Computed properties of Zr4As3PTe2Se2 (P1)

Zr4As3PTe2Se2 was derived from Zr2As2TeSe (Imm2) by replacing 25% of the As by P in an ordered pattern.

How was it computed?
We optimised the atoms and lattice with plane-wave r2SCAN. For comparison we relaxed it with the hybrid HSE06 and PBEsol.

Computing times, on virtual CPUs of a shared AMD EPYC server
Method | k-points | One run
r2SCAN | 5×5×5 | 2.3 min on 2 CPUs
PBEsol | 5×5×5 | 3.2 min on 1 CPU
HSE06 | 5×5×5 | 2 min on 8 CPUs
One run is the wall time to compute the 12-atom cell from scratch, at fixed geometry with those k-points, plus any analysis of its bands, orbitals and charges, which differs between methods.

The formation energy's elemental references include orthorhombic P.

What does the calculation predict?
Method | Formation energy (eV/atom) | Volume per atom (Å³) | Bulk modulus (GPa) | Shear modulus (GPa)
r2SCAN | −1.117 | 21.56 | n/a | n/a
HSE06 | −1.137 | 21.10 | n/a | n/a
PBEsol | −1.046 | 20.74 | 101 | 69

It has no band gap in r2SCAN. It has none in HSE06 either. The machine-learned potential MACE-MPA-0 disagrees on the shear modulus, giving 45 GPa.

What is known of its stability?
At 0 K, r2SCAN finds no imaginary vibration at the zone centre.

Where are the atoms?
data_Zr4As3PTe2Se2
_symmetry_space_group_name_H-M 'P1'
_symmetry_Int_Tables_number 1
_cell_length_a 6.452
_cell_length_b 6.453
_cell_length_c 7.372
_cell_angle_alpha 64.1
_cell_angle_beta 81.25
_cell_angle_gamma 69.56
loop_
_atom_site_label
_atom_site_fract_x
_atom_site_fract_y
_atom_site_fract_z
P1 0.1231 0.747 0.7522
As1 0.6198 0.2437 0.7526
As2 0.8867 0.5099 0.7536
As3 0.3803 0.0037 0.7532
Se1 0.2486 0.159 0.1794
Se2 0.7488 0.6587 0.18
Zr1 0.0005 0.9983 0.9973
Zr2 0.4973 0.502 0.9975
Zr3 0.4973 0.749 0.5032
Zr4 0.0004 0.2453 0.5033
Te1 0.2483 0.5804 0.3369
Te2 0.7489 0.0806 0.3356